Relaxed structures: Gd2Ni12As7

In Gd2Ni12As7, one Gd atom in 4 (15-fold site) was replaced by Y or Lu. All runs used one cell of 42 atoms, in which the atoms and the lattice relaxed.

Y substituting for Gd (15-fold site) in Gd2Ni12As7 (P-6), 1 in 4, spin-polarized, relaxed in PBEsol:
{"group": "P-6", "cell": {"a": 9.24, "c": 7.591}, "sites": [["As", "2h", "1/3", "2/3", 0.2499], ["As", "3j", 0.4409, 0.0722, 0], ["As", "3k", 0.4403, 0.0723, 0.5], ["As", "6l", 0.0473, 0.7829, 0.2496], ["Gd", "1b", 0, 0, 0.5], ["Gd", "2i", "2/3", "1/3", 0.2501], ["Ni", "3j", 0.2203, 0.4583, 0], ["Ni", "3j", 0.3811, 0.2902, 0], ["Ni", "3k", 0.2201, 0.458, 0.5], ["Ni", "3k", 0.3812, 0.2905, 0.5], ["Ni", "6l", 0.0538, 0.5372, 0.2502], ["Ni", "6l", 0.2769, 0.0487, 0.2493], ["Y", "1a", 0, 0, 0]]}

Y substituting for Gd (15-fold site) in Gd2Ni12As7 (P-6), 1 in 4, spin-polarized, relaxed in r2SCAN:
{"group": "P-6", "cell": {"a": 9.298, "c": 7.645}, "sites": [["As", "2h", "1/3", "2/3", 0.2501], ["As", "3j", 0.4391, 0.3683, 0], ["As", "3k", 0.44, 0.3692, 0.5], ["As", "6l", 0.0432, 0.2625, 0.2507], ["Gd", "1a", 0, 0, 0], ["Gd", "2i", "2/3", "1/3", 0.2498], ["Ni", "3j", 0.2206, 0.7619, 0], ["Ni", "3j", 0.3819, 0.0913, 0], ["Ni", "3k", 0.2206, 0.7618, 0.5], ["Ni", "3k", 0.3821, 0.092, 0.5], ["Ni", "6l", 0.0548, 0.5163, 0.2497], ["Ni", "6l", 0.2751, 0.2305, 0.2509], ["Y", "1b", 0, 0, 0.5]]}

Lu substituting for Gd (15-fold site) in Gd2Ni12As7 (P-6), 1 in 4, spin-polarized, relaxed in PBEsol:
{"group": "P-6", "cell": {"a": 9.238, "c": 7.569}, "sites": [["As", "2h", "1/3", "2/3", 0.25], ["As", "3j", 0.4396, 0.3675, 0], ["As", "3k", 0.4427, 0.3702, 0.5], ["As", "6l", 0.0469, 0.2631, 0.2517], ["Gd", "1a", 0, 0, 0], ["Gd", "2i", "2/3", "1/3", 0.2493], ["Lu", "1b", 0, 0, 0.5], ["Ni", "3j", 0.2201, 0.7623, 0], ["Ni", "3j", 0.3803, 0.0904, 0], ["Ni", "3k", 0.22, 0.7615, 0.5], ["Ni", "3k", 0.3805, 0.0915, 0.5], ["Ni", "6l", 0.0537, 0.5159, 0.2493], ["Ni", "6l", 0.2759, 0.228, 0.2532]]}

Lu substituting for Gd (15-fold site) in Gd2Ni12As7 (P-6), 1 in 4, spin-polarized, relaxed in r2SCAN:
{"group": "P-6", "cell": {"a": 9.295, "c": 7.623}, "sites": [["As", "2h", "1/3", "2/3", 0.2499], ["As", "3j", 0.4419, 0.071, 0], ["As", "3k", 0.4384, 0.0706, 0.5], ["As", "6l", 0.0428, 0.7817, 0.2478], ["Gd", "1b", 0, 0, 0.5], ["Gd", "2i", "2/3", "1/3", 0.2508], ["Lu", "1a", 0, 0, 0], ["Ni", "3j", 0.2203, 0.4591, 0], ["Ni", "3j", 0.3815, 0.2887, 0], ["Ni", "3k", 0.2207, 0.4588, 0.5], ["Ni", "3k", 0.3807, 0.29, 0.5], ["Ni", "6l", 0.0547, 0.539, 0.2508], ["Ni", "6l", 0.274, 0.0438, 0.2463]]}
